Crystal record: Fe3Co2PdNi6 (Pm)

This crystal was derived from FePtNi2 (Pm; itself made from PtNi3 by substitution) by replacing 66.7% of the Pt by Co in an ordered pattern, then replacing Pt by Pd.

Structure relaxed by PBEsol in the program VASP. Also run on that structure: SCAN (VASP). Relaxed separately: the machine-learned potential PET-OMat-S.

Computing times, on virtual CPUs of a shared Intel Xeon server
Method | k-points | One run
PBEsol (VASP) | 7×9×4 | 3.3 min on 12 CPUs
SCAN (VASP) | 7×9×4 | 14 min on 12 CPUs
PET-OMat-S | n/a | under 1 s on 1 CPU
One run is the wall time to compute the 12-atom cell from scratch, at fixed geometry with those k-points, plus any analysis of its bands, orbitals and charges, which differs between methods.

The density of states is a broadened average over interpolated bands, and can be 20% or more from the value at the Fermi level itself. The spins were started parallel, and another order may lie lower.

The crystal is monoclinic (Pm). Its primitive cell in POSCAR format:
Fe3Co2PdNi6
1.0
5.0179 0 0.0133
0 3.4809 0
-2.4889 0 7.5366
Fe Ni Co Pd
3 6 2 1
Direct
0.8416 0.5 0.1599
0.6604 0.5 0.8281
0.165 0.5 0.835
0.1693 0 0.3335
0.3234 0.5 0.1602
0.8348 0 0.6726
0.0135 0.5 0.5074
0.4955 0.5 0.5093
0.4947 0 0.9951
0.0014 0 0.9998
0.3319 0 0.6653
0.6684 0 0.3339

At 0 K, PET-OMat-S finds no imaginary vibration in a supercell of 48 atoms.

Property | PBEsol | PET-OMat-S | SCAN
Formation energy (eV/atom) | −0.014 | −0.024 | n/a
Spin moment per atom (μB) | 1.25 | n/a | 1.37
Volume per atom (Å³) | 10.98 | 11.45 | n/a
Bulk modulus (GPa) | n/a | 173 | n/a
Density of states within 0.4 eV of E_F (states/eV per atom) | 1.06 | n/a | 0.78

It has no band gap in PBEsol, and the states at the Fermi level are mainly Ni d and Co d. Local-orbital PBEsol in the program CP2K has no result, as it didn't converge within the allowed steps.